Relaxed structures: KLaHf2O6

In KLaHf2O6, every La atom was replaced by Sc, Fe or Bi. Each began in the structure of KLaHf2O6, and the atoms and the lattice relaxed within its symmetry.

KScHf2O6 (Pmm2), unstable to distortion according to a learned potential, relaxed in PBEsol (VASP):
{"group": "Pmm2", "cell": {"a": 4.015, "b": 8.178, "c": 4.134}, "sites": [["Hf", "2g", 0, 0.2536, 0.9206], ["K", "1d", 0.5, 0.5, 0.4233], ["O", "1a", 0, 0, 0.0235], ["O", "1b", 0, 0.5, 0.9448], ["O", "2g", 0, 0.2368, 0.4434], ["O", "2h", 0.5, 0.2067, 0.9649], ["Sc", "1c", 0.5, 0, 0.2305]]}
